Relaxed structures: PbSiGe2

Biaxial strain was applied to PbSiGe2 in the (0001) plane. Positive strain is tensile. Indices refer to the conventional cell of the ordered crystal (P3m1). On the cubic axes of the simpler crystal in which Si and Pb aren't told apart, (0001) is of the type {111}. The atoms and the rest of the lattice relaxed, so that the only stress is the imposed one.

PbSiGe2 (P3m1), -1.6% biaxial strain in the (0001) plane, relaxed in PBE (Quantum ESPRESSO):
{"group": "P3m1", "cell": {"a": 4.152, "c": 21.452}, "sites": [["Ge", "1a", 0, 0, 0.3487], ["Ge", "1a", 0, 0, 0.9045], ["Ge", "1b", "1/3", "2/3", 0.0519], ["Ge", "1b", "1/3", "2/3", 0.5356], ["Ge", "1c", "2/3", "1/3", 0.2006], ["Ge", "1c", "2/3", "1/3", 0.7202], ["Pb", "1a", 0, 0, 0.479], ["Pb", "1b", "1/3", "2/3", 0.664], ["Pb", "1c", "2/3", "1/3", 0.8484], ["Si", "1a", 0, 0, 0.017], ["Si", "1b", "1/3", "2/3", 0.1658], ["Si", "1c", "2/3", "1/3", 0.3145]]}

PbSiGe2 (P3m1), -0.8% biaxial strain in the (0001) plane, relaxed in PBE (Quantum ESPRESSO):
{"group": "P3m1", "cell": {"a": 4.185, "c": 21.335}, "sites": [["Ge", "1a", 0, 0, 0.3489], ["Ge", "1a", 0, 0, 0.9035], ["Ge", "1b", "1/3", "2/3", 0.0513], ["Ge", "1b", "1/3", "2/3", 0.5354], ["Ge", "1c", "2/3", "1/3", 0.2005], ["Ge", "1c", "2/3", "1/3", 0.7197], ["Pb", "1a", 0, 0, 0.4799], ["Pb", "1b", "1/3", "2/3", 0.6644], ["Pb", "1c", "2/3", "1/3", 0.8485], ["Si", "1a", 0, 0, 0.0167], ["Si", "1b", "1/3", "2/3", 0.1659], ["Si", "1c", "2/3", "1/3", 0.3151]]}

PbSiGe2 (P3m1), +0.8% biaxial strain in the (0001) plane, relaxed in PBE (Quantum ESPRESSO):
{"group": "P3m1", "cell": {"a": 4.253, "c": 21.129}, "sites": [["Ge", "1a", 0, 0, 0.3494], ["Ge", "1a", 0, 0, 0.9019], ["Ge", "1b", "1/3", "2/3", 0.0505], ["Ge", "1b", "1/3", "2/3", 0.5349], ["Ge", "1c", "2/3", "1/3", 0.2004], ["Ge", "1c", "2/3", "1/3", 0.7188], ["Pb", "1a", 0, 0, 0.4816], ["Pb", "1b", "1/3", "2/3", 0.6651], ["Pb", "1c", "2/3", "1/3", 0.8489], ["Si", "1a", 0, 0, 0.0163], ["Si", "1b", "1/3", "2/3", 0.1662], ["Si", "1c", "2/3", "1/3", 0.316]]}

PbSiGe2 (P3m1), +1.6% biaxial strain in the (0001) plane, relaxed in PBE (Quantum ESPRESSO):
{"group": "P3m1", "cell": {"a": 4.287, "c": 21.044}, "sites": [["Ge", "1a", 0, 0, 0.3495], ["Ge", "1a", 0, 0, 0.9013], ["Ge", "1b", "1/3", "2/3", 0.0501], ["Ge", "1b", "1/3", "2/3", 0.5347], ["Ge", "1c", "2/3", "1/3", 0.2003], ["Ge", "1c", "2/3", "1/3", 0.7184], ["Pb", "1a", 0, 0, 0.4823], ["Pb", "1b", "1/3", "2/3", 0.6655], ["Pb", "1c", "2/3", "1/3", 0.8491], ["Si", "1a", 0, 0, 0.0162], ["Si", "1b", "1/3", "2/3", 0.1663], ["Si", "1c", "2/3", "1/3", 0.3164]]}

PbSiGe2 (P3m1), +1.6% biaxial strain in the (0001) plane, other dimensions held, relaxed in PBE (Quantum ESPRESSO):
{"group": "P3m1", "cell": {"a": 4.287, "c": 21.223}, "sites": [["Ge", "1a", 0, 0, 0.3494], ["Ge", "1a", 0, 0, 0.9018], ["Ge", "1b", "1/3", "2/3", 0.0504], ["Ge", "1b", "1/3", "2/3", 0.5349], ["Ge", "1c", "2/3", "1/3", 0.2003], ["Ge", "1c", "2/3", "1/3", 0.7187], ["Pb", "1a", 0, 0, 0.482], ["Pb", "1b", "1/3", "2/3", 0.6655], ["Pb", "1c", "2/3", "1/3", 0.8491], ["Si", "1a", 0, 0, 0.0161], ["Si", "1b", "1/3", "2/3", 0.166], ["Si", "1c", "2/3", "1/3", 0.3159]]}
